Monoclinic PAs3Te6 from first principles

PAs3Te6 was derived from SbAs3Te6 (P21/m) by replacing Sb by P.

Method
r2SCAN: meta-GGA DFT (VASP), gave the structure
HSEsol: hybrid DFT (VASP), at the r2SCAN geometry
PBEsol: plane-wave DFT (GPAW), relaxed for itself
PET-MAD-S 1.6: machine-learned potential, relaxed for itself

Computing times, on virtual CPUs of a shared Intel Xeon server
Method | k-points | One run
r2SCAN (VASP) | 2×5×2 | not given
r2SCAN (GPAW) | 2×5×2 | 17 min on 8 CPUs
PBEsol (GPAW) | 2×5×2 | 3.1 min on 4 CPUs
HSE06 (PySCF) | 1×3×1 | not given
HSEsol (VASP) | 1×3×1 | not given
PET-MAD-S 1.6 | n/a | under 1 s on 1 CPU
One run is the wall time to compute the 20-atom cell from scratch, at fixed geometry with those k-points, plus any analysis of its bands, orbitals and charges, which differs between methods.

Spin-orbit coupling is left out of the properties listed below, though the crystal holds Te. The formation energy's elemental references include orthorhombic P. HSEsol is HSE06's screened hybrid on PBEsol in place of PBE.

Structure
data_PAs3Te6
_symmetry_space_group_name_H-M 'P21/m'
_symmetry_Int_Tables_number 11
_cell_length_a 12.947
_cell_length_b 4.013
_cell_length_c 13.138
_cell_angle_alpha 90
_cell_angle_beta 113.76
_cell_angle_gamma 90
loop_
_atom_site_label
_atom_site_fract_x
_atom_site_fract_y
_atom_site_fract_z
As1 0.6379 0.25 0.0641
As2 0.412 0.25 0.3675
As3 0.0834 0.25 0.8163
P1 0.1933 0.75 0.4538
Te1 0.05 0.25 0.4059
Te2 0.8573 0.25 0.0329
Te3 0.2337 0.75 0.2833
Te4 0.4458 0.25 0.1059
Te5 0.4071 0.25 0.5652
Te6 0.2586 0.25 0.7639

Properties
Band gap (eV): r2SCAN gives 0.08, HSEsol gives 0.29, PBEsol gives 0.00
Formation energy (eV/atom): r2SCAN gives 0.067, PBEsol gives 0.053, PET-MAD-S 1.6 gives 0.059
Volume per atom (Å³): r2SCAN gives 31.23, PBEsol gives 27.91, PET-MAD-S 1.6 gives 31.87
Bulk modulus (GPa): PET-MAD-S 1.6 gives 13

Stability
At 0 K, PET-MAD-S 1.6 finds no imaginary vibration in a supercell of 80 atoms. In r2SCAN it is unstable against its elements.